Crystal record: Mn2RhCoGe2 (P-6m2)

Mn2RhCoGe2 was derived from Mn2IrCoGe2 (P-6m2; itself made from MnCoGe by substitution) by replacing Ir by Rh.

Method
We optimised the atoms and lattice with plane-wave PBEsol in our DFT code, keeping the symmetry. We then ran r2SCAN (our DFT code) and all-electron LDA (FLEUR) on the result. For comparison we relaxed it with the machine-learned potential PET-OMat-S.

Computing times, on virtual CPUs of a shared Intel Xeon (Granite Rapids) server
Method | k-points | One run
PBEsol (our DFT code) | 10×10×7 | 3.1 min on 1 CPU
LDA (FLEUR) | 10×10×7 | not given
r2SCAN (our DFT code) | 10×10×7 | 3.1 min on 2 CPUs
PET-OMat-S | n/a | 1.1 s on 1 CPU
One run is the wall time to compute the 6-atom cell from scratch, at fixed geometry with those k-points, plus any analysis of its bands, orbitals and charges, which differs between methods.

The density of states is a broadened average over interpolated bands, and can be 20% or more from the value at the Fermi level itself. The formation energy's elemental references include antiferromagnetic fcc Mn. Bulk Mn2RhCoGe2 was computed with parallel spins. At its relaxed geometry under PBEsol, the lower of two antiparallel starts ends within 15 meV per magnetic atom, so the true order is left open.

Structure
The crystal is hexagonal (P-6m2). Its primitive cell in fractional coordinates:
a, b, c = 4.132, 4.132, 5.14 Å; α, β, γ = 90°, 90°, 120°
Mn 0.3333 0.6667 0.7416
Mn 0.3333 0.6667 0.2584
Co 0 0 0.5
Ge 0.6667 0.3333 0.5
Ge 0 0 0
Rh 0.6667 0.3333 0

Stability
At 0 K, PET-OMat-S finds no imaginary vibration in a supercell of 48 atoms.

Properties
Property | Method and value
Formation energy (eV/atom) | PBEsol gives −0.244, PET-OMat-S gives −0.250
Spin moment per atom (μB) | PBEsol gives 1.01, r2SCAN gives 1.35, LDA gives 0.92
Volume per atom (Å³) | PBEsol gives 12.67, PET-OMat-S gives 13.33
Bulk modulus (GPa) | PET-OMat-S gives 135
Density of states at E_F (states/eV per atom) | PBEsol gives 0.71, r2SCAN gives 0.53, LDA gives 0.75

It has no band gap in PBEsol, and the states at the Fermi level are mainly Mn d and Co d.